Relaxed structures: HgZnS2

One point defect at a time was put into HgZnS2: S vacancy (site 4 of 6); Zn-on-Hg antisite (site 3 of 3). The perfect cell has 24 atoms. Its lattice was held, and the atoms relaxed.

HgZnS2 (Pm), relaxed in r2SCAN (VASP):
{"group": "Pm", "cell": {"a": 6.914, "b": 3.977, "c": 9.882, "beta": 90.22}, "sites": [["Hg", "1a", 0.6671, 0, 0.6557], ["Hg", "1b", 0.1651, 0.5, 0.6814], ["Hg", "1b", 0.5053, 0.5, 0.0128], ["S", "1a", 0.3258, 0, 0.567], ["S", "1a", 0.6886, 0, 0.9146], ["S", "1a", 0.9987, 0, 0.2462], ["S", "1b", 0.1493, 0.5, 0.9341], ["S", "1b", 0.4974, 0.5, 0.2693], ["S", "1b", 0.8416, 0.5, 0.5565], ["Zn", "1a", 0.3258, 0, 0.3312], ["Zn", "1a", 0.9984, 0, 0.0084], ["Zn", "1b", 0.8371, 0.5, 0.3228]]}

HgZnS2 (Pm), relaxed in PBEsol (VASP):
{"group": "Pm", "cell": {"a": 6.871, "b": 3.955, "c": 9.8, "beta": 90.2}, "sites": [["Hg", "1a", 0.6681, 0, 0.6575], ["Hg", "1b", 0.1647, 0.5, 0.6791], ["Hg", "1b", 0.5029, 0.5, 0.0121], ["S", "1a", 0.3272, 0, 0.5679], ["S", "1a", 0.6872, 0, 0.9155], ["S", "1a", 0.9997, 0, 0.2468], ["S", "1b", 0.1489, 0.5, 0.9329], ["S", "1b", 0.498, 0.5, 0.2692], ["S", "1b", 0.8404, 0.5, 0.5573], ["Zn", "1a", 0.3271, 0, 0.3313], ["Zn", "1a", 0.9984, 0, 0.0082], ["Zn", "1b", 0.8374, 0.5, 0.3224]]}

HgZnS2 (Pm), relaxed in LDA (SIESTA):
{"group": "Pm", "cell": {"a": 6.818, "b": 3.922, "c": 9.752, "beta": 90.41}, "sites": [["Hg", "1a", 0.6707, 0, 0.6541], ["Hg", "1b", 0.1685, 0.5, 0.6819], ["Hg", "1b", 0.5054, 0.5, 0.0145], ["S", "1a", 0.3273, 0, 0.5685], ["S", "1a", 0.6842, 0, 0.9128], ["S", "1a", 0.9971, 0, 0.246], ["S", "1b", 0.15, 0.5, 0.9345], ["S", "1b", 0.4961, 0.5, 0.2703], ["S", "1b", 0.8448, 0.5, 0.557], ["Zn", "1a", 0.3235, 0, 0.3313], ["Zn", "1a", 0.9959, 0, 0.0075], ["Zn", "1b", 0.8364, 0.5, 0.3217]]}

A neutral S vacancy (site 4 of 6) in HgZnS2 (Pm), 24-atom cell, relaxed in r2SCAN (VASP):
23
Lattice="0 -7.9542 0 6.9136 -3.9771 -0.0136 -0.0191 3.9771 9.8815" pbc="T T T"
Zn 0.033 -3.996 0.149
Zn 0.033 0.019 0.149
Hg 3.179 -5.966 0.319
S 5.817 -9.943 0.671
S 2.263 -8.209 0.747
S 5.822 -5.966 0.748
S 2.263 -3.722 0.747
Hg 5.745 -9.943 3.152
Hg 5.791 -5.966 3.241
Hg 2.26 -3.92 3.24
Hg 2.26 -0.057 3.24
S 4.598 -7.946 4.375
S 1.169 -5.966 4.406
S 4.598 -3.985 4.375
S 1.118 -1.989 4.455
Zn 4.777 -3.716 6.623
Zn 4.777 -0.261 6.623
Zn 0.821 1.989 6.644
Zn 1.169 -1.989 6.736
S 3.457 -1.989 7.441
S 0.008 -3.97 7.562
S 0.008 -0.007 7.562
Hg 3.524 -5.966 8.258

A neutral S vacancy (site 4 of 6) in HgZnS2 (Pm), 24-atom cell, relaxed in PBEsol (VASP):
23
Lattice="0 -7.909 0 6.8711 -3.9545 -0.0118 -0.0166 3.9545 9.8002" pbc="T T T"
Zn 0.048 -3.978 0.136
Zn 0.048 0.024 0.136
Hg 3.218 -5.932 0.26
S 5.781 -9.886 0.682
S 2.274 -8.164 0.713
S 5.803 -5.932 0.744
S 2.274 -3.7 0.713
Hg 5.728 -9.886 3.17
Hg 5.723 -5.932 3.228
Hg 2.263 -3.884 3.198
Hg 2.263 -0.071 3.198
S 4.56 -7.902 4.345
S 1.179 -5.932 4.336
S 4.56 -3.962 4.345
S 1.101 -1.977 4.388
Zn 4.693 -3.765 6.613
Zn 4.693 -0.189 6.613
Zn 0.751 1.977 6.557
Zn 1.144 -1.977 6.665
S 3.413 -1.977 7.37
S -0.004 -3.941 7.493
S -0.004 -0.013 7.493
Hg 3.598 -5.932 8.33

A neutral S vacancy (site 4 of 6) in HgZnS2 (Pm), 24-atom cell, relaxed in LDA (SIESTA):
23
Lattice="0 -7.8436 0 6.8181 -3.9218 -0.0244 -0.0346 3.9218 9.7521" pbc="T T T"
Zn 0.089 -7.834 0.081
Zn 0.089 -3.931 0.081
Hg 3.216 -5.883 0.157
S 5.783 -9.804 0.694
S 2.325 -8.128 0.656
S 5.768 -5.883 0.703
S 2.325 -3.637 0.656
Hg 5.701 -9.804 3.212
Hg 5.532 -5.883 3.166
Hg 2.286 -3.774 3.167
Hg 2.286 -0.148 3.167
S 1.232 -5.883 4.229
S 0.996 -1.961 4.316
S 4.511 -7.847 4.373
S 4.511 -3.918 4.373
Zn 0.664 1.961 6.429
Zn 1.128 -1.961 6.605
Zn 4.519 -3.955 6.711
Zn 4.519 0.033 6.711
S 3.372 -1.961 7.297
S -0.023 -3.9 7.429
S -0.023 -0.022 7.429
Hg 3.63 -5.883 8.519

A neutral Zn-on-Hg antisite (site 3 of 3) in HgZnS2 (Pm), 24-atom cell, relaxed in r2SCAN (VASP):
24
Lattice="0 -7.9542 0 6.9136 -3.9771 -0.0136 -0.0191 3.9771 9.8815" pbc="T T T"
S 5.882 -9.943 0.659
S 2.172 -7.937 0.801
S 2.172 -3.994 0.801
S 5.899 -5.966 0.887
Hg 5.759 -9.943 3.179
Zn 5.773 -5.966 3.288
Hg 2.288 -3.965 3.359
Hg 2.288 -0.012 3.359
S 4.693 -7.842 4.183
S 4.693 -4.09 4.183
S 0.975 -1.989 4.312
S 1.098 -5.966 4.384
Zn 4.641 -7.942 6.541
Zn 4.641 -3.989 6.541
Zn 1.079 -1.989 6.668
Zn 1.1 1.989 6.697
S 3.454 -5.966 7.198
S 3.454 -1.989 7.168
S 6.881 -7.964 7.455
S 6.881 -3.967 7.455
Hg 3.421 -5.966 9.743
Hg 3.521 -1.989 9.737
Zn 6.887 -3.95 9.835
Zn 6.887 -0.027 9.835

A neutral Zn-on-Hg antisite (site 3 of 3) in HgZnS2 (Pm), 24-atom cell, relaxed in PBEsol (VASP):
24
Lattice="0 -7.909 0 6.8711 -3.9545 -0.0118 -0.0166 3.9545 9.8002" pbc="T T T"
S 5.843 -9.886 0.663
S 2.161 -7.894 0.793
S 2.161 -3.97 0.793
S 5.86 -5.932 0.876
Hg 5.724 -9.886 3.171
Zn 5.742 -5.932 3.26
Hg 2.274 -3.944 3.329
Hg 2.274 -0.011 3.329
S 4.662 -7.798 4.145
S 4.662 -4.065 4.145
S 1.098 -5.932 4.341
S 0.979 -1.977 4.27
Zn 4.612 -7.896 6.491
Zn 4.612 -3.968 6.491
Zn 1.081 -1.977 6.613
Zn 1.095 1.977 6.645
S 3.433 -5.932 7.143
S 3.437 -1.977 7.117
S 6.841 -7.917 7.389
S 6.841 -3.947 7.389
Hg 3.407 -5.932 9.671
Hg 3.495 -1.977 9.668
Zn 6.842 -3.929 9.753
Zn 6.842 -0.026 9.753

A neutral Zn-on-Hg antisite (site 3 of 3) in HgZnS2 (Pm), 24-atom cell, relaxed in LDA (SIESTA):
24
Lattice="0 -7.8436 0 6.8181 -3.9218 -0.0244 -0.0346 3.9218 9.7521" pbc="T T T"
S 5.79 -9.804 0.637
S 2.162 -7.824 0.801
S 2.162 -3.941 0.801
S 5.812 -5.883 0.862
Hg 5.66 -9.804 3.12
Zn 5.68 -5.883 3.228
Hg 2.235 -3.908 3.323
Hg 2.235 -0.014 3.323
S 4.613 -7.742 4.112
S 4.613 -4.024 4.112
S 1.064 -5.883 4.316
S 0.954 -1.961 4.258
Zn 4.579 -7.831 6.446
Zn 4.579 -3.934 6.446
Zn 1.058 -1.961 6.592
Zn 1.076 1.961 6.614
S 3.4 -5.883 7.092
S 3.404 -1.961 7.069
S 6.782 -7.852 7.349
S 6.782 -3.913 7.349
Hg 3.348 -5.883 9.596
Hg 3.452 -1.961 9.592
Zn 6.783 -3.893 9.699
Zn 6.783 -0.029 9.699
